Crystal record: Sc2Pd12BiSb (I4/mmm)

Sc2Pd12BiSb was built from ScPd6Sb (P4/mmm) by replacing 50% of the Sb by Bi in an ordered pattern.

Method
The geometry is from r2SCAN (VASP, 450 eV cutoff) under symmetry constraints. Values from PBEsol (VASP), the machine-learned potential MACE-MPA-0 and SOGGA (VASP) follow a separate relaxation.

Computing times, on virtual CPUs of a shared Intel Xeon server
Method | k-points | One run
r2SCAN (VASP) | 6×6×6 | not given
r2SCAN (GPAW) | 6×6×6 | 17 min on 8 CPUs
PBEsol (VASP) | 6×6×6 | not given
SOGGA (VASP) | 6×6×6 | not given
MACE-MPA-0 | n/a | under 1 s on 1 CPU
One run is the wall time to compute the 16-atom cell from scratch, at fixed geometry with those k-points, plus any analysis of its bands, orbitals and charges, which differs between methods.

SOGGA is a GGA for solids, which keeps the gradient expansion to second order. The density of states is a broadened average over interpolated bands, and can be 20% or more from the value at the Fermi level itself.

Structure
The crystal is tetragonal, I4/mmm (No. 139), with a = 8.018 Å, c = 8.079 Å. Its sites are Sc 4c (0, 1/2, 0); Pd 8h (0.255, 0.255, 0), 16n (0, 0.256, 0.251); Bi 2a (0, 0, 0); Sb 2b (0, 0, 1/2).

Properties
Method | Formation energy (eV/atom) | Volume per atom (Å³) | Bulk modulus (GPa) | Density of states within 0.4 eV of E_F (states/eV per atom)
r2SCAN | −0.592 | 16.23 | n/a | 0.39
PBEsol | −0.601 | 15.79 | n/a | 0.40
MACE-MPA-0 | −0.593 | 16.72 | 143 | n/a
SOGGA | −0.610 | 15.59 | n/a | 0.40

It has no band gap in r2SCAN, and the states at the Fermi level are mainly Pd d.

Stability
At 0 K, MACE-MPA-0 finds no imaginary vibration at the zone centre.